Relaxed structures: Hf3ZrS2Se6

One point defect at a time was put into Hf3ZrS2Se6: S vacancy (next to 2 Hf and 1 Zr); Se vacancy (site 1 of 4); Se vacancy (site 2 of 4). The perfect cell has 36 atoms. Its lattice was held, and the atoms relaxed.

Hf3ZrS2Se6 (Cm), relaxed in r2SCAN+D3(BJ):
{"group": "Cm", "cell": {"a": 12.918, "b": 7.458, "c": 6.147, "beta": 90.34}, "sites": [["Hf", "2a", 0.4988, 0, 0.0034], ["Hf", "4b", 0.2498, 0.2457, 0.0002], ["S", "2a", 0.1674, 0, 0.7718], ["S", "2a", 0.3344, 0, 0.2274], ["Se", "2a", 0.166, 0.5, 0.748], ["Se", "2a", 0.3332, 0.5, 0.2536], ["Se", "4b", 0.0845, 0.2517, 0.2569], ["Se", "4b", 0.4154, 0.248, 0.7427], ["Zr", "2a", 0.0006, 0, 0.996]]}

Hf3ZrS2Se6 (started in Cm), relaxed in rVV10 (doubtful: it relaxed to a cell whose proportions differ from the given one's by over 8%):
36
Lattice="-6.5096 3.769 6.1208 0.0203 -7.538 6.142 6.5503 3.769 6.1632" pbc="T T T"
Zr 0.009 0 0.031
Se 1.119 -1.894 4.535
Se -2.16 0 4.548
Se 1.119 1.894 4.535
Hf 0.005 -3.769 6.115
Hf -3.246 1.919 6.13
Hf 3.284 -1.85 6.151
Zr 0.029 0 6.173
Hf 3.283 1.851 6.151
S -4.322 3.769 7.549
S 2.208 0 7.57
Se 2.192 -3.769 7.728
Se -4.338 0 7.707
Se 2.192 3.769 7.728
Se -1.08 -5.64 7.751
Se -1.08 -1.898 7.751
Se -1.08 1.898 7.751
Se 5.45 1.871 7.772
Se 4.39 -3.769 10.711
Se -5.39 -1.875 10.656
Se 1.139 -1.894 10.677
Se -2.14 0 10.69
Se 1.139 1.894 10.677
Se 1.139 5.644 10.677
S -2.125 -3.769 10.86
S 4.404 0 10.881
S -2.125 3.769 10.86
Hf 0.025 -3.769 12.257
Hf -3.226 -1.918 12.272
Hf 3.304 -1.85 12.293
Zr 0.05 0 12.315
Hf 3.304 1.851 12.293
Hf 0.025 3.769 12.257
S 2.228 0 13.712
Se -1.059 -1.898 13.893
Se -1.059 1.898 13.893

A neutral S vacancy (next to 2 Hf and 1 Zr) in Hf3ZrS2Se6 (Cm), 36-atom cell, relaxed in r2SCAN+D3(BJ):
35
Lattice="-6.4412 3.7288 6.128 0.018 -7.4576 6.1469 6.4772 3.7288 6.1658" pbc="T T T"
Se -2.068 -0.141 4.49
Se 1.123 -1.886 4.585
Se 1.091 1.874 4.588
Hf -3.046 1.619 5.94
Hf 0.005 -3.758 6.139
Hf 3.272 -1.754 6.208
Zr 0.092 -0.065 6.214
Hf 3.16 1.809 6.203
Se -1.059 -5.642 7.703
Se 2.211 -3.778 7.674
Se -4.24 0.047 7.658
S 2.197 0 7.66
Se -1.135 1.86 7.704
Se 5.405 1.909 7.724
Se 2.114 3.731 7.738
Se -1.046 -1.937 7.768
Se -2.045 0.147 10.643
Se 4.171 -3.731 10.655
Se 1.105 -1.869 10.731
Se 1.137 1.885 10.726
Se -5.291 -1.92 10.767
Se 1.168 5.644 10.782
S 4.344 -0.02 10.916
S -2.111 3.745 10.912
S -2.21 -3.725 10.98
Zr 6.185 -3.735 12.132
Hf -3.026 -1.614 12.09
Hf -0.013 -3.718 12.302
Hf 3.175 -1.809 12.343
Hf 3.289 1.752 12.341
Hf 0.04 3.748 12.292
Zr 0.118 0.071 12.363
S 2.224 -0.002 13.804
Se -1.123 -1.857 13.862
Se -1.025 1.935 13.924

A neutral S vacancy (next to 2 Hf and 1 Zr) in Hf3ZrS2Se6 (Cm), 36-atom cell, relaxed in rVV10 (doubtful: it relaxed to a cell whose proportions differ from the given one's by over 8%):
35
Lattice="-6.5096 3.769 6.1208 0.0203 -7.538 6.142 6.5503 3.769 6.1632" pbc="T T T"
Se 1.136 -1.902 4.548
Se -2.087 -0.138 4.456
Se 1.108 1.891 4.551
Hf -3.077 1.641 5.933
Hf 0.006 -3.801 6.128
Hf 3.31 -1.77 6.207
Zr 0.095 -0.069 6.212
Hf 3.193 1.825 6.2
Se -1.064 -5.704 7.73
Se 2.234 -3.823 7.698
S 2.218 0 7.678
Se -4.288 0.051 7.682
Se -1.143 1.881 7.728
Se -1.054 -1.956 7.795
Se 5.47 1.932 7.751
Se 2.138 3.77 7.763
Se 4.226 -3.771 10.619
Se -2.06 0.144 10.605
Se -5.347 -1.942 10.723
Se 1.125 -1.885 10.691
Se 1.152 1.9 10.687
Se 1.183 5.707 10.741
S -2.226 -3.765 10.947
S 4.394 -0.018 10.89
S -2.13 3.782 10.884
Zr 6.256 -3.774 12.126
Hf -3.056 -1.637 12.078
Hf -0.01 -3.757 12.287
Hf 3.211 -1.824 12.339
Hf 3.329 1.768 12.337
Hf 0.045 3.789 12.279
Zr 0.125 0.074 12.362
S 2.249 -0.001 13.82
Se -1.129 -1.88 13.883
Se -1.032 1.954 13.947

A neutral Se vacancy (site 1 of 4) in Hf3ZrS2Se6 (Cm), 36-atom cell, relaxed in r2SCAN+D3(BJ):
35
Lattice="-6.4412 3.7288 6.128 0.018 -7.4576 6.1469 6.4772 3.7288 6.1658" pbc="T T T"
Zr -0.027 0.007 0.043
Se 1.12 -1.867 4.575
Se -2.139 0.026 4.601
Se 1.146 1.948 4.652
Hf 3.41 1.56 5.972
Hf 0.066 -3.659 6.17
Hf -3.186 -1.805 6.174
Zr 0.068 0.025 6.19
Hf -3.306 1.878 6.179
S 2.252 0.024 7.545
S -4.325 3.727 7.583
Se -1.153 -5.549 7.715
Se 5.315 1.819 7.729
Se -1.055 1.95 7.707
Se 2.17 -3.737 7.786
Se -1.045 -1.836 7.765
Se -4.294 0.006 7.769
Se -5.36 -1.843 10.712
Se -2.122 -0.025 10.744
Se 1.143 1.869 10.719
Se 1.103 5.574 10.728
S -2.269 -3.73 10.786
Se 4.247 -3.728 10.83
Se 1.163 -1.949 10.799
S 4.429 0.14 10.81
S -2.033 3.59 10.789
Hf -0.298 -3.729 12.097
Hf 3.424 -1.557 12.12
Hf -3.292 -1.878 12.321
Zr 0.066 -0.032 12.332
Hf -3.167 1.803 12.318
Hf 0.08 3.659 12.315
S 2.266 -0.02 13.687
Se -1.038 -1.952 13.859
Se -1.029 1.835 13.911

A neutral Se vacancy (site 1 of 4) in Hf3ZrS2Se6 (Cm), 36-atom cell, relaxed in rVV10 (doubtful: it relaxed to a cell whose proportions differ from the given one's by over 8%):
35
Lattice="-6.5096 3.769 6.1208 0.0203 -7.538 6.142 6.5503 3.769 6.1632" pbc="T T T"
Zr -0.03 0.006 0.048
Se 1.132 -1.884 4.54
Se -2.158 0.026 4.563
Se 1.158 1.965 4.618
Hf 3.447 1.577 5.973
Hf 0.071 -3.695 6.163
Hf -3.217 -1.822 6.166
Zr 0.072 0.028 6.191
Hf -3.346 1.9 6.171
S 2.274 0.025 7.564
S -4.374 3.766 7.596
Se -1.162 -5.614 7.744
Se -1.063 1.969 7.734
Se 2.195 -3.778 7.814
Se -1.054 -1.855 7.791
Se -4.34 0.007 7.791
Se 5.376 1.841 7.759
Se -5.414 -1.867 10.67
Se -2.138 -0.024 10.706
Se 1.159 1.887 10.674
Se 1.119 5.637 10.683
S -2.285 -3.768 10.756
Se 4.302 -3.769 10.794
Se 1.179 -1.966 10.76
S 4.481 0.135 10.783
S -2.054 3.633 10.759
Hf -0.296 -3.768 12.089
Hf 3.465 -1.574 12.117
Hf -3.328 -1.9 12.313
Zr 0.075 -0.034 12.328
Hf -3.197 1.821 12.31
Hf 0.087 3.694 12.298
S 2.292 -0.019 13.7
Se -1.041 -1.97 13.883
Se -1.033 1.855 13.932

A neutral Se vacancy (site 2 of 4) in Hf3ZrS2Se6 (Cm), 36-atom cell, relaxed in r2SCAN+D3(BJ):
35
Lattice="-6.4412 3.7288 6.128 0.018 -7.4576 6.1469 6.4772 3.7288 6.1658" pbc="T T T"
Se 1.11 -1.884 4.476
Se 1.174 1.88 4.532
Se -2.176 0.087 4.599
Hf -0.027 -3.637 6.082
Hf 3.184 -1.894 6.125
Zr 0.119 -0.021 6.12
Hf 3.278 1.812 6.154
Zr -0.124 -7.186 6.335
Hf -2.906 1.895 6.328
S -4.326 3.645 7.442
S 2.191 -0.011 7.562
Se -4.328 0.07 7.621
Se 2.148 -3.751 7.678
Se -1.08 -1.863 7.705
Se 5.466 1.855 7.685
Se 2.186 3.745 7.685
Se -1.153 -5.442 7.81
Se -0.92 1.884 7.818
Se 1.137 -1.878 10.621
Se -5.381 -1.897 10.7
Se -2.155 -0.044 10.694
Se 1.067 1.948 10.742
Se 4.398 -3.729 10.772
S -2.092 -3.793 10.906
S 4.323 0.052 10.857
S -2.053 3.694 10.922
Hf 0.108 -3.711 12.239
Hf 3.212 -1.76 12.248
Hf -3.21 -1.933 12.252
Zr 0.026 -0.093 12.273
Hf 3.248 1.865 12.28
Hf -0.132 3.461 12.486
S 2.195 0.012 13.685
Se -1.062 -1.896 13.867
Se -1.141 1.748 13.97

A neutral Se vacancy (site 2 of 4) in Hf3ZrS2Se6 (Cm), 36-atom cell, relaxed in rVV10 (doubtful: it relaxed to a cell whose proportions differ from the given one's by over 8%):
35
Lattice="-6.5096 3.769 6.1208 0.0203 -7.538 6.142 6.5503 3.769 6.1632" pbc="T T T"
Se 1.124 -1.9 4.435
Se 1.189 1.899 4.496
Se -2.196 0.088 4.563
Hf -0.026 -3.671 6.069
Hf 3.219 -1.914 6.117
Zr 0.126 -0.021 6.116
Hf 3.317 1.829 6.151
Zr -0.121 -7.263 6.331
Hf -2.937 1.917 6.321
S -4.374 3.685 7.452
S 2.212 -0.011 7.578
Se -4.374 0.069 7.642
Se 2.175 -3.79 7.7
Se -1.088 -1.885 7.729
Se 5.527 1.877 7.712
Se 2.209 3.785 7.713
Se -1.159 -5.505 7.836
Se -0.933 1.902 7.843
Se 1.154 -1.894 10.58
Se 4.454 -3.772 10.737
Se -5.433 -1.922 10.653
Se -2.17 -0.045 10.655
Se 1.084 1.965 10.701
S 4.375 0.051 10.829
S -2.108 -3.832 10.876
S -2.073 3.737 10.889
Hf 0.116 -3.75 12.226
Hf -3.242 -1.959 12.238
Hf 3.249 -1.775 12.24
Zr 0.03 -0.099 12.27
Hf 3.287 1.884 12.27
Hf -0.13 3.499 12.47
S 2.222 0.011 13.696
Se -1.069 -1.913 13.892
Se -1.148 1.77 13.989
